Crystal record: IrBiTe (Pca21)

IrBiTe was modelled from IrAsTe (Pca21) by replacing As by Bi.

The geometry is from r2SCAN (our DFT code, 500 eV cutoff) under symmetry constraints. Single-point runs followed with the hybrid HSE06 (our DFT code). Values from PBEsol (our DFT code) follow a separate relaxation.

Computing times, on virtual CPUs of a shared AMD EPYC server
Method | k-points | One run
r2SCAN (our DFT code) | 5×5×5 | 2.6 min on 1 CPU
PBEsol (our DFT code) | 5×5×5 | 1.8 min on 1 CPU
mBJ (VASP) | 5×5×5 | not given
HSE06 (our DFT code) | 3×3×3 | 78 s on 2 CPUs
r2SCAN0 (our DFT code) | 3×3×3 | 2.5 min on 2 CPUs
One run is the wall time to compute the 12-atom cell from scratch, at fixed geometry with those k-points, plus any analysis of its bands, orbitals and charges, which differs between methods.

Spin-orbit coupling is left out of the properties listed below, though the crystal holds Bi, Ir and Te. For the thermal conductivity, force constants were fitted to randomly displaced supercells, with k-meshes of their own, for the phonons' Boltzmann equation with three-phonon, four-phonon and isotope scattering. The crystal is perfect, ordered and at its 0 K volume, and conduction and scattering by electrons are left out. With r2SCAN or PBEsol, half of about 90 measured crystals came within a fifth and nine in ten within a factor of 2, not counting the softest and most anharmonic, for which no value is given. A learned potential lacks long-range dipole forces, and is typically 10 to 25% from DFT.

{"space_group": "Pca21 (No. 29)", "abc_angstrom": [6.569, 6.566, 6.568], "angles": [90, 90, 90], "sites": [["Bi", "4a", 0.6324, 0.1206, 0.1342], ["Te", "4a", 0.1237, 0.3763, 0.3775], ["Ir", "4a", 0.0067, 0.259, 0.0041]]}

Method | Band gap (eV) | Formation energy (eV/atom) | Volume per atom (Å³) | Mean lattice thermal conductivity at 300 K (W/(m K))
r2SCAN | 0.57 | −0.280 | 23.61 | 11.6
HSE06 | 0.84 | n/a | n/a | n/a
PBEsol | 0.35 | −0.230 | 23.10 | 11.9

In r2SCAN the gap is indirect; the conduction edge is mainly Te p and Ir d. r2SCAN0 typically makes a semiconductor's gap 0.7 eV too wide. The hybrid r2SCAN0 in our DFT code disagrees on the band gap, giving 1.54 eV.

At 0 K, r2SCAN finds no imaginary vibration at the zone centre.